Tetragonal YNbO2S2 from first principles

The starting structure is that of HfO2 (P4_2/nmc), with half of the O replaced by S and Hf replaced by equal parts of Y and Nb in one ordered arrangement.

Our DFT code relaxed the cell in PBE, with our DFT code's soft PAW datasets, plane waves to 420 eV, Gaussian smearing of 0.1 eV. That geometry also served for the hybrid HSE06 (our DFT code) and r2SCAN (VASP). A copy was also relaxed with the machine-learned potential SevenNet-l3i5.

Computing times, on virtual CPUs of a shared Intel Xeon (Granite Rapids) server
Method | k-points | One run
PBE (our DFT code) | 9×9×6 | 38 s on 1 CPU
r2SCAN (VASP) | 9×9×6 | not given
HSE06 (our DFT code) | 3×3×2 | 28 s on 1 CPU
SevenNet-l3i5 | n/a | under 1 s on 1 CPU
One run is the wall time to compute the 6-atom cell from scratch, at fixed geometry with those k-points, plus any analysis of its bands, orbitals and charges, which differs between methods.

A machine-learned potential finds that this structure, once disturbed, distorts and gains at least 448 meV per atom. The formation energy's elemental references include the S8 molecule.

The crystal is tetragonal (P-4m2). Its primitive cell in POSCAR format:
YNbO2S2
1.0
4.0744 0 0
0 4.0744 0
0 0 6.0881
O S Y Nb
2 2 1 1
Direct
0 0.5 0.6917
0.5 0 0.3083
0.5 0 0.817
0 0.5 0.183
0.5 0.5 0.5
0 0 0

Y has 4 O at 2.35 and 4 S at 2.81 Å; Nb has 4 S at 2.32 Å.

Property | Method and value
Band gap (eV) | PBE gives 0.16, HSE06 gives 0.83, r2SCAN gives 0.34
Formation energy (eV/atom) | PBE gives −1.615, SevenNet-l3i5 gives −1.555
Volume per atom (Å³) | PBE gives 16.84, SevenNet-l3i5 gives 16.71
Highest TO phonon at Γ (cm⁻¹) | PBE gives 433, SevenNet-l3i5 gives 390

At 0 K, PBE finds it unstable, with imaginary vibration at the zone centre (down to 172i cm⁻¹).